Trigonal Hg2Cd2S3Te from first principles

Hg2Cd2S3Te was modelled from Mg2Cd2S3Te (R3m; itself made from CdS by substitution) by replacing Mg by Hg.

How was it computed?
We optimised the atoms and lattice with plane-wave r2SCAN in our DFT code, keeping the symmetry. For comparison we relaxed it with PBEsol (our DFT code), the machine-learned potential PET-OMat-S and the hybrid HISS (our DFT code).

Computing times, on virtual CPUs of a shared AMD EPYC server
Method | k-points | One run
r2SCAN (our DFT code) | 6×6×6 | 70 s on 1 CPU
PBEsol (our DFT code) | 6×6×6 | 48 s on 1 CPU
revTPSS (VASP) | 6×6×6 | not given
HSE06 (VASP) | 4×4×4 | not given
HISS (our DFT code) | 4×4×4 | 68 s on 2 CPUs
PET-OMat-S | n/a | under 1 s on 1 CPU
One run is the wall time to compute the 8-atom cell from scratch, at fixed geometry with those k-points, plus any analysis of its bands, orbitals and charges, which differs between methods. Semilocal runs correct the energies, forces and stresses of HISS (our DFT code) for a coarse k-mesh, and a single run's time leaves them out.

Spin-orbit coupling is left out of the properties listed below, though the crystal holds Hg and Te. The formation energy's elemental references include the S8 molecule. HISS is a doubly range-separated hybrid on PBE, with exact exchange only at middle range.

Where are the atoms?
The crystal is trigonal, R3m (No. 160, hexagonal axes), with a = 4.285 Å, c = 42.104 Å. Its sites are Hg 3a (0, 0, 0.4934), 3a (0, 0, 0.2575); S 3a (0, 0, 0.0628), 3a (0, 0, 0.8080), 3a (0, 0, 0.3178); Cd 3a (0, 0, 0.0022), 3a (0, 0, 0.7474); Te 3a (0, 0, 0.5609). Cd has 4 S at 2.55 to 2.59 Å.

What does the calculation predict?
Band gap (eV): r2SCAN gives 0.00, PBEsol gives 0.00, HISS gives 0.22
Formation energy (eV/atom): r2SCAN gives −0.480, PBEsol gives −0.372, PET-OMat-S gives −0.360
Volume per atom (Å³): r2SCAN gives 27.90, PBEsol gives 27.13, PET-OMat-S gives 28.84, HISS gives 27.37
Bulk modulus (GPa): PBEsol gives 54, PET-OMat-S gives 45
Shear modulus (GPa): PBEsol gives 15, PET-OMat-S gives 15
Debye temperature from elasticity (K): PBEsol gives 168, PET-OMat-S gives 170

It has no band gap in r2SCAN.

What is known of its stability?
At 0 K, r2SCAN finds no imaginary vibration at the zone centre.